Relaxed structures: CdSbTe2Cl

In CdSbTe2Cl, a fraction x of the Cd atoms was replaced by Zn. Every composition used one cell of 10 atoms with 2 of these sites, and the atoms and the lattice relaxed.

CdSbTe2Cl (C2/m), relaxed in HISS:
{"group": "C2/m", "cell": {"a": 14.564, "b": 4.173, "c": 10.548, "beta": 95.01}, "sites": [["Cd", "2a", 0, 0, 0], ["Cd", "2c", 0, 0, 0.5], ["Cl", "4i", 0.0984, 0.5, 0.0976], ["Sb", "4i", 0.2214, 0.5, 0.6917], ["Te", "4i", 0.0957, 0, 0.7572], ["Te", "4i", 0.1402, 0.5, 0.4427]]}

ZnCdSb2Te4Cl2 (C2/m), unstable to distortion according to a learned potential, relaxed in PBEsol:
{"group": "C2/m", "cell": {"a": 14.439, "b": 4.138, "c": 9.737, "beta": 94.09}, "sites": [["Cd", "2c", 0, 0, 0.5], ["Cl", "4i", 0.0963, 0.5, 0.097], ["Sb", "4i", 0.2284, 0.5, 0.7058], ["Te", "4i", 0.0915, 0, 0.7691], ["Te", "4i", 0.1429, 0.5, 0.4347], ["Zn", "2a", 0, 0, 0]]}

ZnCdSb2Te4Cl2 (C2/m), unstable to distortion according to a learned potential, relaxed in r2SCAN:
{"group": "C2/m", "cell": {"a": 14.663, "b": 4.162, "c": 10.064, "beta": 93.09}, "sites": [["Cd", "2c", 0, 0, 0.5], ["Cl", "4i", 0.0952, 0.5, 0.0916], ["Sb", "4i", 0.2203, 0.5, 0.7014], ["Te", "4i", 0.088, 0, 0.7672], ["Te", "4i", 0.1421, 0.5, 0.4381], ["Zn", "2a", 0, 0, 0]]}

ZnCdSb2Te4Cl2 (C2/m), unstable to distortion according to a learned potential, relaxed in HISS:
{"group": "C2/m", "cell": {"a": 14.685, "b": 4.105, "c": 10.213, "beta": 92.79}, "sites": [["Cd", "2c", 0, 0, 0.5], ["Cl", "4i", 0.0923, 0.5, 0.0915], ["Sb", "4i", 0.2151, 0.5, 0.6999], ["Te", "4i", 0.087, 0, 0.7656], ["Te", "4i", 0.1419, 0.5, 0.4431], ["Zn", "2a", 0, 0, 0]]}

ZnSbTe2Cl (C2/m), unstable to distortion according to a learned potential, relaxed in PBEsol:
{"group": "C2/m", "cell": {"a": 13.739, "b": 4.078, "c": 9.836, "beta": 94.6}, "sites": [["Cl", "4i", 0.107, 0.5, 0.0848], ["Sb", "4i", 0.229, 0.5, 0.7064], ["Te", "4i", 0.083, 0, 0.76], ["Te", "4i", 0.1352, 0.5, 0.4394], ["Zn", "2a", 0, 0, 0], ["Zn", "2c", 0, 0, 0.5]]}

ZnSbTe2Cl (C2/m), unstable to distortion according to a learned potential, relaxed in r2SCAN:
{"group": "C2/m", "cell": {"a": 13.982, "b": 4.091, "c": 10.196, "beta": 93.57}, "sites": [["Cl", "4i", 0.1047, 0.5, 0.0807], ["Sb", "4i", 0.2194, 0.5, 0.7023], ["Te", "4i", 0.0791, 0, 0.7595], ["Te", "4i", 0.1342, 0.5, 0.4434], ["Zn", "2a", 0, 0, 0], ["Zn", "2c", 0, 0, 0.5]]}

ZnSbTe2Cl (C2/m), unstable to distortion according to a learned potential, relaxed in HISS:
{"group": "C2/m", "cell": {"a": 14.022, "b": 4.03, "c": 10.395, "beta": 93.67}, "sites": [["Cl", "4i", 0.1013, 0.5, 0.082], ["Sb", "4i", 0.2139, 0.5, 0.7007], ["Te", "4i", 0.0787, 0, 0.7597], ["Te", "4i", 0.1337, 0.5, 0.4485], ["Zn", "2a", 0, 0, 0], ["Zn", "2c", 0, 0, 0.5]]}
